Relaxed structures: GaVO4

In GaVO4, a fraction x of the Ga atoms was replaced by Al. Every composition used one cell of 12 atoms with 2 of these sites, and the atoms and the lattice relaxed.

GaVO4 (Cmcm), relaxed in PBEsol+U (VASP):
{"group": "Cmcm", "cell": {"a": 5.613, "b": 8.24, "c": 6.039}, "sites": [["Ga", "4a", 0, 0, 0], ["O", "8f", 0, 0.237, 0.5273], ["O", "8g", 0.2327, 0.0198, 0.25], ["V", "4c", 0, 0.3583, 0.75]]}

GaVO4 (Cmcm), relaxed in MS-B86bl (VASP):
{"group": "Cmcm", "cell": {"a": 5.623, "b": 8.311, "c": 6.125}, "sites": [["Ga", "4a", 0, 0, 0], ["O", "8f", 0, 0.2362, 0.5319], ["O", "8g", 0.2342, 0.0224, 0.25], ["V", "4c", 0, 0.3568, 0.75]]}

GaVO4 (Cmcm), relaxed in r2SCAN+D3(BJ)-ATM (our DFT code):
{"group": "Cmcm", "cell": {"a": 5.571, "b": 8.161, "c": 5.997}, "sites": [["Ga", "4a", 0, 0, 0], ["O", "8f", 0, 0.2388, 0.5286], ["O", "8g", 0.2338, 0.0195, 0.25], ["V", "4c", 0, 0.3588, 0.75]]}

AlGaV2O8 (C2/m), relaxed in PBEsol (our DFT code):
{"group": "C2/m", "cell": {"a": 8.14, "b": 5.535, "c": 5.937, "beta": 90.11}, "sites": [["Al", "2c", 0, 0, 0.5], ["Ga", "2a", 0, 0, 0], ["O", "4i", 0.2307, 0, 0.469], ["O", "4i", 0.2409, 0, 0.0254], ["O", "8j", 0.0203, 0.2312, 0.7417], ["V", "4i", 0.1421, 0.5, 0.7468]]}

AlGaV2O8 (C2/m), relaxed in PBEsol+U (VASP):
{"group": "C2/m", "cell": {"a": 8.174, "b": 5.571, "c": 5.944, "beta": 90.13}, "sites": [["Al", "2c", 0, 0, 0.5], ["Ga", "2a", 0, 0, 0], ["O", "4i", 0.2296, 0, 0.4716], ["O", "4i", 0.2398, 0, 0.0227], ["O", "8j", 0.0195, 0.2299, 0.7415], ["V", "4i", 0.1418, 0.5, 0.7466]]}

AlGaV2O8 (C2/m), relaxed in MS-B86bl (VASP):
{"group": "C2/m", "cell": {"a": 8.222, "b": 5.585, "c": 6.019, "beta": 90.14}, "sites": [["Al", "2c", 0, 0, 0.5], ["Ga", "2a", 0, 0, 0], ["O", "4i", 0.2292, 0, 0.4682], ["O", "4i", 0.2401, 0, 0.0274], ["O", "8j", 0.0216, 0.231, 0.7409], ["V", "4i", 0.1426, 0.5, 0.7456]]}

AlGaV2O8 (C2/m), relaxed in r2SCAN+D3(BJ)-ATM (our DFT code):
{"group": "C2/m", "cell": {"a": 8.098, "b": 5.529, "c": 5.905, "beta": 90.07}, "sites": [["Al", "2c", 0, 0, 0.5], ["Ga", "2a", 0, 0, 0], ["O", "4i", 0.2314, 0, 0.4706], ["O", "4i", 0.2416, 0, 0.0243], ["O", "8j", 0.0192, 0.2311, 0.7419], ["V", "4i", 0.1415, 0.5, 0.7467]]}

AlVO4 (Cmcm), relaxed in PBEsol+U (VASP):
{"group": "Cmcm", "cell": {"a": 5.532, "b": 8.108, "c": 5.839}, "sites": [["Al", "4a", 0, 0, 0], ["O", "8f", 0, 0.2324, 0.5233], ["O", "8g", 0.2274, 0.0185, 0.25], ["V", "4c", 0, 0.3584, 0.75]]}

AlVO4 (Cmcm), relaxed in r2SCAN+D3(BJ)-ATM (our DFT code):
{"group": "Cmcm", "cell": {"a": 5.49, "b": 8.037, "c": 5.802}, "sites": [["Al", "4a", 0, 0, 0], ["O", "8f", 0, 0.2342, 0.5246], ["O", "8g", 0.2286, 0.0184, 0.25], ["V", "4c", 0, 0.3585, 0.75]]}
